Monoclinic VAsO5 from first principles

The starting structure is Materials Project mp-1193420.

VASP relaxed the atoms and the lattice in PBE+U, with PBE PAW potentials (O, V_pv, As), a 520 eV cutoff, Gaussian smearing of 0.05 eV, U = 3.25 eV on V d and 5×3×4 k-points along the computed cell's own vectors. r2SCAN was run once at that geometry, with no U, from the same starting spins. The spins are collinear and spin–orbit coupling is left out, so no moment has an orbital part. An atom's moment is the part within a sphere round it, so the atoms' moments needn't add up to the cell's.

Computing times, on virtual CPUs of a shared server
Method | k-points | Work | Runs | Total CPU time
PBE+U (VASP) | 5×3×4 | 1 cell of 28 atoms, relaxed | 5 | 5.8 h
r2SCAN (VASP) | 5×3×4 | 1 cell of 28 atoms, fixed geometry | 1 | 3.1 h
A total includes any relaxation, mostly from another method's geometry, and further runs for band edges, spin states, other properties or references, whose cells and meshes can differ.

The PBE+U formation energy is against the pure elements, each relaxed by the same method but with no U on V. It includes the fitted corrections of Wang et al. (2021) that the Materials Project uses: −0.687 eV for each O and −1.700 eV for each V. In a test on known compounds, such values lay typically 0.05 eV per atom from measured enthalpies, and over 0.18 in one case of ten. It doesn't show whether the crystal is stable against other compounds.

Net spin moment of the 28-atom cell: PBE+U gives 0.00 μB, r2SCAN gives 0.01 μB
Formation energy: PBE+U gives −1.944 eV/atom
Volume: PBE+U gives 13.88 Å³ per atom

In PBE+U the state given has no atom with a moment of 0.1 μB or more, and a gap at the computed k-points. Its spins started with sizes of 3 μB on V. The crystal was first relaxed from a start with parallel spins, and two other patterns of signs were then tried at that geometry. Both ended with much the same moments as the first. An order that wasn't tried may lie lower. The relaxation kept the symmetry of the atoms and their starting spins. Any distortions of under 0.02 Å were then averaged out.

The crystal is monoclinic (P21/c). Its 28-atom cell in JSON:
{"lattice_angstrom": [[6.4469, 0.0, -0.0079], [0.0, 9.3472, 0.0], [-6.4308, 0.0, 6.4556]], "species": ["O", "O", "O", "O", "O", "O", "O", "O", "O", "O", "O", "O", "O", "O", "O", "O", "O", "O", "O", "O", "V", "V", "V", "V", "As", "As", "As", "As"], "fractional": [[0.8674, 0.3671, 0.3636], [0.8674, 0.1329, 0.8636], [0.1326, 0.6329, 0.6364], [0.1326, 0.8671, 0.1364], [0.8833, 0.8573, 0.3534], [0.8833, 0.6427, 0.8534], [0.1167, 0.1427, 0.6466], [0.1167, 0.3573, 0.1466], [0.5486, 0.8575, 0.8062], [0.5486, 0.6425, 0.3062], [0.4514, 0.1425, 0.1938], [0.4514, 0.3575, 0.6938], [0.2015, 0.6421, 0.3804], [0.2015, 0.8579, 0.8804], [0.7985, 0.3579, 0.6196], [0.7985, 0.1421, 0.1196], [0.6302, 0.6422, 0.0588], [0.6302, 0.8578, 0.5588], [0.3698, 0.3578, 0.9412], [0.3698, 0.1422, 0.4412], [0.8762, 0.6868, 0.345], [0.8762, 0.8132, 0.845], [0.1238, 0.3132, 0.655], [0.1238, 0.1868, 0.155], [0.3759, 0.7478, 0.8443], [0.3759, 0.7522, 0.3443], [0.6241, 0.2522, 0.1557], [0.6241, 0.2478, 0.6557]]}

Spin moments in μB, in the same order of atoms:
PBE+U: 0.00 0.00 0.00 0.00 0.00 0.00 0.00 0.00 0.00 0.00 0.00 0.00 0.00 0.00 0.00 0.00 0.00 0.00 0.00 0.00 0.00 0.00 0.00 0.00 0.00 0.00 0.00 0.00
r2SCAN: 0.00 0.00 0.00 0.00 0.00 0.00 0.00 0.00 0.00 0.00 0.00 0.00 0.00 0.00 0.00 0.00 0.00 0.00 0.00 0.00 0.00 0.00 0.00 0.00 0.00 0.00 0.00 0.00